Relaxed structures: SnO2

Films of SnO2 with (100) faces were cut to different thicknesses. Each has the bulk's composition, and bare surfaces. The in-plane lattice was held at the bulk's, and all atoms relaxed.

SnO2 (I4/m), relaxed in PBEsol (GPAW):
{"group": "I4/m", "cell": {"a": 10.66, "c": 3.191}, "sites": [["O", "8h", 0.0413, 0.3398, 0.5], ["O", "8h", 0.1559, 0.791, 0], ["Sn", "8h", 0.1507, 0.6661, 0.5]]}

The (100) surface of SnO2 (I4/m), 5.3 Å film, relaxed in PBEsol (GPAW):
12
Lattice="3.1912 0 0 0 10.66 0 0 0 17.4616" pbc="T T F"
O 1.596 3.445 6.332
Sn 0 3.41 7.54
O 0 5.705 7.531
O 0 8.292 7.664
Sn 1.596 6.86 7.92
O 0 1.55 8.487
O 1.596 3.78 8.975
Sn 0 9.13 9.542
O 1.596 7.698 9.798
Sn 1.596 1.92 9.922
O 1.596 10.285 9.931
O 0 1.885 11.129

The (100) surface of SnO2 (I4/m), 10.7 Å film, relaxed in PBEsol (GPAW):
24
Lattice="3.1912 0 0 0 10.66 0 0 0 22.806" pbc="T T F"
O 1.596 3.537 6.245
Sn 0 3.466 7.436
O 0 5.642 7.689
O 0 8.209 7.906
Sn 1.596 6.857 8.056
O 0 1.428 8.158
O 1.596 3.527 8.915
Sn 1.596 1.556 9.461
O 1.596 10.136 9.706
O 1.596 7.472 9.995
Sn 0 8.873 9.965
O 0 1.642 10.828
O 0 9.018 11.978
Sn 0 1.787 12.841
O 1.596 3.188 12.811
O 1.596 0.524 13.1
Sn 1.596 9.104 13.345
O 1.596 7.133 13.891
O 0 9.232 14.648
Sn 1.596 3.803 14.75
O 0 2.451 14.9
O 0 5.018 15.117
Sn 0 7.194 15.37
O 1.596 7.123 16.561

The (100) surface of SnO2 (I4/m), 16.0 Å film, relaxed in PBEsol (GPAW):
36
Lattice="3.1912 0 0 0 10.66 0 0 0 28.1505" pbc="T T F"
O 1.596 3.538 6.295
Sn 0 3.501 7.487
O 0 5.693 7.626
O 0 8.269 7.814
Sn 1.596 6.909 7.974
O 0 1.501 8.269
O 1.596 3.613 8.968
Sn 1.596 1.655 9.577
O 1.596 10.208 9.704
O 1.596 7.539 9.902
Sn 0 8.938 9.866
O 0 1.709 10.94
O 0 8.985 11.893
Sn 0 1.8 12.985
O 1.596 0.461 13.124
O 1.596 3.122 13.079
Sn 1.596 9.087 13.226
O 1.596 7.004 13.603
O 0 8.986 14.548
Sn 0 6.903 14.925
O 0 4.869 15.026
O 0 2.208 15.071
Sn 1.596 3.53 15.166
O 1.596 7.005 16.258
O 1.596 3.621 17.21
O 0 8.451 18.249
Sn 1.596 7.052 18.285
O 0 5.782 18.447
Sn 0 3.675 18.573
O 0 1.717 19.183
O 1.596 3.829 19.882
Sn 0 9.081 20.176
O 1.596 7.721 20.336
O 1.596 10.298 20.524
Sn 1.596 1.829 20.663
O 0 1.792 21.856
